CsTlCu2I4 (I222)

This crystal was built from CsTlCu2Cl4 (I222) by replacing Cl by I.

VASP relaxed the cell in r2SCAN, with PBE PAW potentials (Cu, I, Cs_sv, Tl_d), a 520 eV cutoff, Gaussian smearing of 0.02 eV. A copy was also relaxed with the hybrid HSE06 (VASP), PBEsol (VASP) and the machine-learned potential PET-MAD-S 1.6+D3(BJ).

Computing times, on virtual CPUs of a shared Intel Xeon server
Method | k-points | One run
r2SCAN (VASP) | 5×5×5 | not given
r2SCAN (GPAW) | 5×5×5 | 23 min on 8 CPUs
PBEsol (VASP) | 5×5×5 | not given
SCAN (VASP) | 5×5×5 | not given
TASK (VASP) | 5×5×5 | not given
HSE06 (VASP) | 3×3×3 | not given
DD-RSH-CAM (VASP) | 3×3×3 | not given
PET-MAD-S 1.6+D3(BJ) | n/a | under 1 s on 1 CPU
One run is the wall time to compute the 8-atom cell from scratch, at fixed geometry with those k-points, plus any analysis of its bands, orbitals and charges, which differs between methods. One run of DD-RSH-CAM (VASP) leaves out the run for its permittivity. Semilocal runs correct the energies, forces and stresses of HSE06 (VASP) for a coarse k-mesh, and a single run's time leaves them out.

Spin-orbit coupling is left out of the properties listed below, though the crystal holds I and Tl. The formation energy's elemental references include the I2 molecule. The HSE06 k-mesh is coarse, which can put its gap about 0.05 eV off.

data_CsTlCu2I4
_symmetry_space_group_name_H-M 'I222'
_symmetry_Int_Tables_number 23
_cell_length_a 8.37
_cell_length_b 8.878
_cell_length_c 9.062
_cell_angle_alpha 90
_cell_angle_beta 90
_cell_angle_gamma 90
loop_
_atom_site_label
_atom_site_fract_x
_atom_site_fract_y
_atom_site_fract_z
I1 0.2051 0.2023 0.3188
Cu1 0 0.1436 0.5
Cs1 0 0 0
Tl1 0 0.5 0

Property | r2SCAN | HSE06 | PBEsol | PET-MAD-S 1.6+D3(BJ)
Band gap (eV) | 2.85 | 4.02 | 2.54 | n/a
Formation energy (eV/atom) | −0.802 | −0.810 | −0.677 | −0.814
Volume per atom (Å³) | 42.09 | 45.10 | 39.27 | 38.97
Bulk modulus (GPa) | n/a | n/a | n/a | 11
Harmonic-mean electron mass (m_e) | 1.597 | n/a | 1.864 | n/a
Harmonic-mean hole mass (m_e) | 5.31 | n/a | 5.68 | n/a

In r2SCAN the gap is indirect; the valence edge is mainly Cu d.

At 0 K, PET-MAD-S 1.6+D3(BJ) finds a vibration that is very soft or unstable.